Relaxed structures: Ba3SrMg8

In Ba3SrMg8, one Mg atom in 32 (site 4 of 4) was replaced by Li, Ca or Sn. All runs used one cell of 48 atoms, in which the atoms and the lattice relaxed.

Ba3SrMg8 (R3m), relaxed in r2SCAN:
{"group": "R3m", "cell": {"a": 6.577, "c": 32.203}, "sites": [["Ba", "3a", 0, 0, 0.4996], ["Ba", "3a", 0, 0, 0.8744], ["Ba", "3a", 0, 0, 0.9994], ["Mg", "3a", 0, 0, 0.1866], ["Mg", "3a", 0, 0, 0.6875], ["Mg", "9b", 0.0029, 0.5014, 0.938], ["Mg", "9b", 0.1678, 0.3355, 0.7694], ["Sr", "3a", 0, 0, 0.3748]]}

Ba3SrMg8 (R3m), relaxed in HSE06:
{"group": "R3m", "cell": {"a": 6.6, "c": 32.339}, "sites": [["Ba", "3a", 0, 0, 0.4992], ["Ba", "3a", 0, 0, 0.8746], ["Ba", "3a", 0, 0, 0.9996], ["Mg", "3a", 0, 0, 0.1865], ["Mg", "3a", 0, 0, 0.6874], ["Mg", "9b", 0.0024, 0.5012, 0.9379], ["Mg", "9b", 0.1677, 0.3354, 0.7695], ["Sr", "3a", 0, 0, 0.3745]]}

Li substituting for Mg (site 4 of 4) in Ba3SrMg8 (R3m), 1 in 32, relaxed in r2SCAN:
48
Lattice="0.0042 -7.5805 -10.7299 6.567 3.7867 -10.7299 6.6065 -3.8143 10.7444" pbc="T T T"
Mg 6.572 -3.786 -15.452
Mg 4.946 -4.723 -12.719
Mg 8.216 -4.747 -12.716
Mg 6.607 -1.938 -12.716
Ba 3.292 -1.901 -10.748
Mg 3.292 -5.69 -10.056
Mg 9.886 -5.717 -10.048
Mg 6.602 -0.023 -10.045
Sr 6.59 -3.806 -9.384
Mg 8.227 -6.656 -7.408
Mg 11.544 -6.664 -7.41
Mg 1.637 -6.645 -7.422
Mg 4.954 -6.649 -7.42
Mg 3.292 -3.779 -7.422
Mg 9.884 -3.8 -7.406
Mg 4.916 -0.956 -7.431
Mg 8.239 -0.968 -7.42
Mg 6.568 1.904 -7.431
Ba 0.011 -3.796 -5.389
Ba 6.579 -3.794 -5.372
Ba 9.857 1.883 -5.372
Mg 6.599 -7.599 -4.716
Mg 3.28 -1.902 -4.722
Mg 9.856 -1.901 -4.731
Ba 6.562 0.001 -4.052
Ba 3.313 -5.702 -4.043
Ba 9.882 -5.71 -4.042
Mg 4.978 -8.553 -1.988
Mg 8.236 -8.544 -1.978
Mg 6.615 -5.719 -1.988
Mg 1.696 -2.856 -1.986
Li 11.507 -2.855 -1.973
Mg 4.933 -2.845 -1.986
Mg 8.233 -2.835 -1.993
Mg 3.278 -0.024 -1.989
Mg 9.853 -0.029 -1.993
Ba 3.329 -5.711 -0.011
Ba 0.007 -0.003 -0.018
Ba 6.577 -0.008 -0.013
Mg 6.609 -3.806 0.682
Sr 6.608 -7.604 1.345
Sr 3.306 -1.907 1.346
Sr 9.87 -1.909 1.369
Mg 4.947 -4.763 3.324
Mg 8.257 -4.768 3.32
Mg 6.592 -1.9 3.322
Ba 9.886 -1.919 5.372
Ba 6.6 -3.806 6.688

Li substituting for Mg (site 4 of 4) in Ba3SrMg8 (R3m), 1 in 32, relaxed in PBEsol:
48
Lattice="-0.0018 -7.4792 -10.5902 6.4763 3.7411 -10.5902 6.5028 -3.7544 10.6018" pbc="T T T"
Mg 6.476 -3.733 -15.245
Mg 4.868 -4.662 -12.559
Mg 8.094 -4.676 -12.557
Mg 6.492 -1.886 -12.559
Ba 0.009 -7.474 -10.597
Ba 3.238 -1.881 -10.597
Mg 3.242 -5.612 -9.931
Mg 9.734 -5.627 -9.926
Mg 6.489 -0.006 -9.933
Sr 6.49 -3.749 -9.27
Mg 1.612 -6.553 -7.32
Mg 4.876 -6.555 -7.318
Mg 8.102 -6.559 -7.311
Mg 11.367 -6.562 -7.31
Mg 3.242 -3.73 -7.32
Mg 9.734 -3.74 -7.31
Mg 4.848 -0.941 -7.327
Mg 8.116 -0.945 -7.32
Mg 6.477 1.882 -7.327
Ba 6.481 -3.741 -5.31
Mg 3.233 -1.873 -4.655
Mg 9.721 -1.872 -4.654
Mg 6.495 -7.49 -4.648
Ba 3.255 -5.619 -3.984
Ba 9.732 -5.625 -3.987
Ba 6.473 0.003 -3.991
Mg 4.889 -8.43 -1.966
Mg 8.11 -8.422 -1.961
Mg 6.506 -5.63 -1.966
Mg 1.642 -2.811 -1.968
Mg 4.859 -2.803 -1.967
Mg 8.121 -2.798 -1.969
Li 11.341 -2.808 -1.955
Mg 3.234 -0.016 -1.969
Mg 9.723 -0.024 -1.969
Ba 3.263 -5.624 -0.009
Ba 6.483 -0.003 -0.009
Mg 6.503 -3.748 0.664
Sr 6.496 -7.491 1.32
Sr 3.254 -1.877 1.32
Sr 9.727 -1.876 1.339
Mg 4.869 -4.691 3.28
Mg 8.129 -4.694 3.28
Mg 6.494 -1.868 3.279
Ba 6.51 -7.499 5.273
Ba 3.243 -1.873 5.28
Ba 9.741 -1.884 5.292
Ba 6.5 -3.746 6.603

Li substituting for Mg (site 4 of 4) in Ba3SrMg8 (R3m), 1 in 32, relaxed in HSE06:
48
Lattice="0.0028 -7.6075 -10.776 6.5896 3.8013 -10.776 6.6293 -3.8274 10.7912" pbc="T T T"
Mg 6.594 -3.799 -15.521
Mg 8.245 -4.763 -12.776
Mg 4.96 -4.739 -12.777
Mg 6.623 -1.934 -12.775
Ba 3.3 -1.908 -10.781
Mg 3.304 -5.711 -10.101
Mg 9.918 -5.736 -10.092
Mg 6.619 -0.019 -10.092
Sr 6.61 -3.821 -9.432
Mg 4.934 -0.959 -7.458
Mg 6.591 1.911 -7.458
Mg 1.643 -6.67 -7.449
Mg 4.973 -6.674 -7.447
Mg 8.254 -6.678 -7.435
Mg 11.583 -6.686 -7.435
Mg 3.305 -3.792 -7.449
Mg 9.917 -3.812 -7.432
Mg 8.265 -0.969 -7.449
Ba 6.606 -3.802 -5.404
Ba 9.889 1.885 -5.404
Mg 6.619 -7.624 -4.736
Mg 3.291 -1.909 -4.745
Mg 9.896 -1.911 -4.743
Ba 3.324 -5.722 -4.061
Ba 9.909 -5.741 -4.057
Ba 6.583 0.002 -4.067
Mg 4.991 -8.584 -1.999
Mg 8.265 -8.575 -1.986
Mg 6.636 -5.735 -1.999
Mg 1.69 -2.866 -1.999
Mg 4.951 -2.855 -2
Li 11.548 -2.864 -1.985
Mg 8.266 -2.847 -2.004
Mg 3.288 -0.023 -2.001
Mg 9.892 -0.031 -2.004
Ba 3.338 -5.73 -0.002
Ba 0.006 -0.001 -0.005
Ba 6.603 -0.009 -0.01
Mg 6.63 -3.819 0.684
Sr 6.631 -7.631 1.347
Sr 3.317 -1.911 1.344
Sr 9.902 -1.914 1.376
Mg 4.964 -4.779 3.344
Mg 8.286 -4.785 3.341
Mg 6.615 -1.906 3.341
Ba 6.638 -7.635 5.367
Ba 9.922 -1.925 5.389
Ba 6.63 -3.808 6.719

Ca substituting for Mg (site 4 of 4) in Ba3SrMg8 (R3m), 1 in 32, relaxed in r2SCAN:
48
Lattice="0.0036 -7.616 -10.7876 6.5974 3.8048 -10.7876 6.6194 -3.8217 10.7952" pbc="T T T"
Mg 6.6 -3.814 -15.546
Mg 4.956 -4.761 -12.788
Mg 8.247 -4.767 -12.786
Mg 6.649 -2.023 -12.795
Ba 0.04 -7.568 -10.76
Ba 3.277 -1.961 -10.76
Mg 3.311 -5.719 -10.104
Mg 9.915 -5.723 -10.097
Mg 6.661 -0.039 -10.024
Sr 6.621 -3.82 -9.441
Mg 1.653 -6.678 -7.457
Mg 4.967 -6.675 -7.46
Mg 8.245 -6.681 -7.458
Mg 11.578 -6.687 -7.453
Mg 3.313 -3.803 -7.457
Mg 9.914 -3.819 -7.469
Mg 4.934 -0.964 -7.454
Mg 8.273 -0.97 -7.454
Mg 6.599 1.919 -7.454
Ba 0.042 -3.831 -5.491
Ba 6.601 -3.796 -5.41
Ba 3.307 1.898 -5.395
Ba 9.885 1.892 -5.41
Mg 6.606 -7.621 -4.751
Mg 3.302 -1.903 -4.758
Mg 9.875 -1.894 -4.842
Ba 9.877 -5.781 -4.106
Ba 3.32 -5.724 -4.051
Ba 6.595 -0.001 -4.069
Mg 4.99 -8.569 -2.001
Mg 8.256 -8.574 -1.993
Mg 6.619 -5.748 -2.001
Mg 4.951 -2.853 -1.998
Mg 8.161 -2.865 -1.997
Ca 11.562 -2.868 -2.016
Mg 1.776 -2.841 -2.008
Mg 3.301 -0.006 -2
Mg 9.858 0.075 -1.997
Ba 3.326 -5.727 -0.013
Ba 6.596 -0.001 -0.021
Mg 6.614 -3.82 0.691
Sr 6.607 -7.622 1.336
Sr 3.318 -1.918 1.347
Sr 9.877 -1.895 1.42
Mg 4.964 -4.77 3.318
Mg 8.28 -4.778 3.335
Mg 6.608 -1.894 3.329
Ba 6.644 -3.758 6.682

Ca substituting for Mg (site 4 of 4) in Ba3SrMg8 (R3m), 1 in 32, relaxed in PBEsol:
48
Lattice="0.003 -7.5072 -10.633 6.5029 3.751 -10.633 6.528 -3.769 10.6422" pbc="T T T"
Mg 6.503 -3.76 -15.315
Mg 4.884 -4.694 -12.612
Mg 8.133 -4.7 -12.608
Mg 6.558 -1.976 -12.611
Ba 0.044 -7.467 -10.602
Ba 6.503 -7.507 -10.649
Ba 3.238 -1.934 -10.602
Mg 3.265 -5.638 -9.966
Mg 9.777 -5.642 -9.96
Mg 6.566 -0.038 -9.9
Sr 6.53 -3.769 -9.306
Mg 9.775 -3.764 -7.355
Mg 1.631 -6.582 -7.345
Mg 4.897 -6.58 -7.347
Mg 8.132 -6.586 -7.346
Mg 11.414 -6.593 -7.339
Mg 3.265 -3.751 -7.345
Mg 8.152 -0.954 -7.342
Mg 4.867 -0.948 -7.342
Mg 6.504 1.888 -7.342
Ba 0.045 -3.779 -5.407
Ba 6.503 -3.742 -5.338
Ba 3.261 1.87 -5.325
Ba 9.742 1.868 -5.338
Mg 9.73 -1.865 -4.752
Mg 6.514 -7.514 -4.676
Mg 3.255 -1.874 -4.682
Ba 9.733 -5.689 -4.039
Ba 3.279 -5.646 -3.986
Ba 6.502 -0.001 -4.005
Mg 8.144 -8.455 -1.97
Mg 4.914 -8.448 -1.973
Mg 6.524 -5.661 -1.973
Mg 1.737 -2.813 -1.978
Mg 4.883 -2.815 -1.975
Mg 8.056 -2.82 -1.979
Ca 11.403 -2.831 -1.99
Mg 3.254 -0.004 -1.979
Mg 9.72 0.063 -1.979
Ba 3.277 -5.645 -0.005
Mg 6.522 -3.768 0.673
Sr 6.513 -7.513 1.315
Sr 3.276 -1.892 1.327
Sr 9.739 -1.87 1.384
Mg 4.894 -4.705 3.278
Mg 8.163 -4.711 3.294
Mg 6.516 -1.871 3.287
Ba 6.541 -3.706 6.594

Ca substituting for Mg (site 4 of 4) in Ba3SrMg8 (R3m), 1 in 32, relaxed in HSE06:
48
Lattice="0.0011 -7.6431 -10.8353 6.6197 3.8206 -10.8353 6.6427 -3.8352 10.8444" pbc="T T T"
Mg 6.62 -3.824 -15.617
Mg 6.672 -2.025 -12.852
Mg 4.969 -4.777 -12.847
Mg 8.274 -4.782 -12.845
Ba 0.041 -7.584 -10.795
Ba 3.28 -1.975 -10.795
Mg 3.323 -5.74 -10.147
Mg 9.947 -5.742 -10.142
Mg 6.685 -0.038 -10.069
Sr 6.642 -3.832 -9.488
Mg 1.656 -6.702 -7.484
Mg 4.982 -6.697 -7.488
Mg 8.273 -6.705 -7.487
Mg 11.616 -6.709 -7.481
Mg 3.323 -3.815 -7.484
Mg 9.946 -3.833 -7.497
Mg 4.951 -0.968 -7.482
Mg 8.298 -0.97 -7.48
Mg 6.623 1.928 -7.482
Ba 0.037 -3.843 -5.533
Ba 6.624 -3.805 -5.441
Ba 3.322 1.903 -5.43
Ba 9.917 1.897 -5.441
Mg 9.905 -1.898 -4.86
Mg 6.626 -7.647 -4.774
Mg 3.312 -1.91 -4.782
Ba 9.908 -5.806 -4.119
Ba 3.327 -5.742 -4.062
Ba 6.613 0.003 -4.082
Mg 5.003 -8.599 -2.013
Mg 8.286 -8.605 -2.005
Mg 6.639 -5.765 -2.013
Mg 1.779 -2.854 -2.017
Mg 4.968 -2.863 -2.01
Mg 8.184 -2.875 -2.012
Ca 11.6 -2.876 -2.023
Mg 3.311 -0.004 -2.012
Mg 9.891 0.081 -2.012
Ba 3.339 -5.749 -0.001
Ba 6.623 -0.002 -0.014
Mg 6.636 -3.832 0.694
Sr 6.627 -7.647 1.337
Sr 3.329 -1.925 1.347
Sr 9.915 -1.903 1.422
Mg 4.982 -4.786 3.339
Mg 6.633 -1.901 3.348
Mg 8.308 -4.794 3.355
Ba 6.672 -3.767 6.716

Sn substituting for Mg (site 4 of 4) in Ba3SrMg8 (R3m), 1 in 32, relaxed in r2SCAN:
48
Lattice="0.0009 -7.5734 -10.6979 6.5593 3.7859 -10.6979 6.5637 -3.7896 10.6993" pbc="T T T"
Mg 6.557 -3.784 -15.398
Mg 4.942 -4.714 -12.693
Mg 8.188 -4.722 -12.685
Mg 6.563 -1.872 -12.675
Ba 6.552 -7.569 -10.706
Mg 6.556 0.001 -10.064
Mg 3.271 -5.675 -10.037
Mg 9.846 -5.689 -10.041
Sr 6.561 -3.789 -9.367
Mg 1.621 -6.626 -7.406
Mg 4.936 -6.636 -7.403
Mg 8.196 -6.636 -7.396
Mg 11.497 -6.634 -7.404
Mg 3.27 -3.771 -7.406
Mg 9.842 -3.771 -7.389
Mg 8.204 -0.95 -7.404
Mg 4.917 -0.946 -7.407
Mg 6.557 1.894 -7.407
Ba 3.288 -9.448 -5.367
Ba 6.547 -3.803 -5.367
Ba 13.102 -3.778 -5.313
Mg 6.577 -7.584 -4.701
Mg 3.275 -1.893 -4.7
Mg 9.838 -1.894 -4.676
Ba 3.287 -5.684 -4.033
Ba 9.879 -5.619 -3.988
Ba 6.578 -0.011 -4.019
Mg 4.932 -8.524 -1.982
Mg 8.192 -8.516 -1.992
Mg 6.569 -5.689 -1.982
Mg 1.622 -2.854 -1.977
Mg 4.903 -2.836 -1.987
Mg 8.249 -2.819 -1.997
Sn 11.486 -2.845 -1.981
Mg 9.845 -0.055 -1.997
Mg 3.274 -0.029 -1.995
Ba 3.274 -5.677 -0.015
Ba 9.872 -5.641 -0.046
Ba 13.1 -0.049 -0.046
Mg 6.57 -3.789 0.657
Sr 6.569 -7.579 1.331
Sr 3.281 -1.894 1.331
Sr 9.867 -1.91 1.259
Mg 4.907 -4.744 3.309
Mg 8.214 -4.746 3.294
Mg 6.565 -1.886 3.302
Ba 9.84 -1.895 5.321
Ba 6.526 -3.852 6.709

Sn substituting for Mg (site 4 of 4) in Ba3SrMg8 (R3m), 1 in 32, relaxed in PBEsol:
48
Lattice="-0.0016 -7.4689 -10.5485 6.4675 3.7358 -10.5485 6.4719 -3.7365 10.551" pbc="T T T"
Mg 6.467 -3.732 -15.179
Mg 4.867 -4.652 -12.52
Mg 8.075 -4.656 -12.514
Mg 6.463 -1.842 -12.505
Ba 6.461 -7.465 -10.553
Mg 3.223 -5.596 -9.903
Mg 9.704 -5.605 -9.906
Mg 6.459 0.006 -9.927
Sr 6.465 -3.732 -9.239
Mg 1.596 -6.536 -7.296
Mg 4.864 -6.543 -7.295
Mg 8.082 -6.542 -7.288
Mg 11.332 -6.539 -7.294
Mg 3.224 -3.716 -7.296
Mg 9.703 -3.717 -7.282
Mg 4.848 -0.932 -7.298
Mg 8.09 -0.936 -7.294
Mg 6.466 1.87 -7.298
Ba 3.243 -9.323 -5.293
Ba 6.461 -3.75 -5.293
Ba 12.911 -3.72 -5.24
Mg 6.483 -7.478 -4.628
Mg 3.232 -1.868 -4.631
Mg 9.706 -1.869 -4.603
Ba 3.238 -5.604 -3.976
Ba 6.483 -0.008 -3.963
Ba 9.747 -5.545 -3.926
Mg 4.857 -8.406 -1.96
Mg 8.079 -8.399 -1.967
Mg 6.474 -5.606 -1.96
Mg 1.594 -2.81 -1.956
Mg 4.837 -2.798 -1.965
Mg 8.13 -2.784 -1.97
Sn 11.323 -2.802 -1.961
Mg 3.229 -0.022 -1.971
Mg 9.711 -0.046 -1.97
Ba 3.228 -5.599 -0.011
Ba 9.726 -5.557 -0.044
Ba 12.91 -0.042 -0.044
Mg 6.474 -3.735 0.642
Sr 9.732 -1.884 1.242
Sr 6.476 -7.474 1.312
Sr 3.231 -1.867 1.309
Mg 4.837 -4.678 3.267
Mg 8.096 -4.678 3.254
Mg 6.474 -1.861 3.261
Ba 9.702 -1.866 5.244
Ba 6.443 -3.802 6.623

Sn substituting for Mg (site 4 of 4) in Ba3SrMg8 (R3m), 1 in 32, relaxed in HSE06:
48
Lattice="0.0044 -7.5944 -10.7331 6.5791 3.7934 -10.7331 6.5863 -3.8026 10.7343" pbc="T T T"
Mg 6.581 -3.798 -15.451
Mg 4.962 -4.731 -12.737
Mg 8.219 -4.74 -12.73
Mg 6.58 -1.87 -12.721
Ba 6.58 -7.595 -10.726
Ba 9.865 -1.9 -10.74
Mg 3.285 -5.692 -10.068
Mg 9.881 -5.709 -10.075
Mg 6.573 0.001 -10.105
Sr 6.583 -3.803 -9.402
Mg 4.955 -6.657 -7.422
Mg 8.222 -6.656 -7.414
Mg 11.537 -6.655 -7.425
Mg 1.63 -6.644 -7.427
Mg 3.282 -3.783 -7.427
Mg 9.875 -3.784 -7.41
Mg 8.23 -0.956 -7.43
Mg 4.935 -0.95 -7.428
Mg 6.577 1.895 -7.428
Ba 3.302 -9.478 -5.395
Ba 6.572 -3.815 -5.395
Ba 13.144 -3.793 -5.339
Mg 6.599 -7.606 -4.721
Mg 3.287 -1.9 -4.717
Mg 9.878 -1.907 -4.684
Ba 3.299 -5.7 -4.044
Ba 9.917 -5.637 -3.994
Ba 6.6 -0.015 -4.027
Mg 4.947 -8.551 -1.993
Mg 8.223 -8.543 -2.002
Mg 6.592 -5.702 -1.993
Mg 1.617 -2.863 -1.988
Sn 11.528 -2.86 -1.993
Mg 4.923 -2.847 -1.997
Mg 8.285 -2.831 -2.006
Mg 9.882 -0.066 -2.006
Mg 3.286 -0.031 -2.004
Ba 9.908 -5.656 -0.04
Ba 13.139 -0.059 -0.04
Mg 6.593 -3.803 0.658
Sr 6.597 -7.605 1.33
Sr 3.293 -1.899 1.331
Sr 9.902 -1.921 1.256
Mg 4.923 -4.76 3.323
Mg 8.241 -4.763 3.308
Mg 6.584 -1.892 3.319
Ba 9.868 -1.901 5.327
Ba 6.549 -3.87 6.739
